Computed properties of RbCuZnSe2 (Cmme)

This crystal was modelled from RbAgZnSe2 (Cmme) by replacing Ag by Cu.

Structure relaxed by HSE06 in our DFT code. Also run on that structure: rSCAN (GPAW). Relaxed separately: r2SCAN (our DFT code) and the machine-learned potential PET-MAD-S 1.6.

Computing times, on virtual CPUs of a shared AMD EPYC server
Method | k-points | One run
HSE06 (our DFT code) | 5×5×4 | 46 s on 6 CPUs
r2SCAN (our DFT code) | 5×5×4 | 61 s on 1 CPU
rSCAN (GPAW) | 5×5×4 | not given
HLE17 (VASP) | 5×5×4 | not given
HISS (our DFT code) | 3×3×3 | 47 s on 2 CPUs
PET-MAD-S 1.6 | n/a | under 1 s on 1 CPU
One run is the wall time to compute the 10-atom cell from scratch, at fixed geometry with those k-points, plus any analysis of its bands, orbitals and charges, which differs between methods. Semilocal runs correct the energies, forces and stresses of HISS (our DFT code) for a coarse k-mesh, and a single run's time leaves them out.

Property | Method and value
Band gap (eV) | HSE06 gives 2.80, r2SCAN gives 2.17, rSCAN gives 2.08
Formation energy (eV/atom) | HSE06 gives −0.854, r2SCAN gives −0.828, PET-MAD-S 1.6 gives −0.841
Volume per atom (Å³) | HSE06 gives 26.83, r2SCAN gives 25.99, PET-MAD-S 1.6 gives 25.94
Bulk modulus (GPa) | PET-MAD-S 1.6 gives 23
Harmonic-mean electron mass (m_e) | r2SCAN gives 0.277
Shear modulus (GPa) | PET-MAD-S 1.6 gives 9
Debye temperature from elasticity (K) | PET-MAD-S 1.6 gives 152

In HSE06 the gap is indirect. Local-orbital LDA in the program CP2K disagrees on the volume per atom, giving 23.97 Å³.

At 0 K, HSE06 finds no imaginary vibration at the zone centre, though PBEsol in our DFT code finds it unstable, with imaginary vibration at the zone centre (down to 48i cm⁻¹).

{"space_group": "Cmme (No. 67)", "abc_angstrom": [6.205, 14.016, 6.171], "angles": [90, 90, 90], "sites": [["Zn", "4b", 0.25, 0, 0.5], ["Se", "8m", 0, 0.1039, 0.7157], ["Rb", "4g", 0, 0.25, 0.2425], ["Cu", "4c", 0, 0, 0]]}

Zn has 4 Se at 2.51 Å.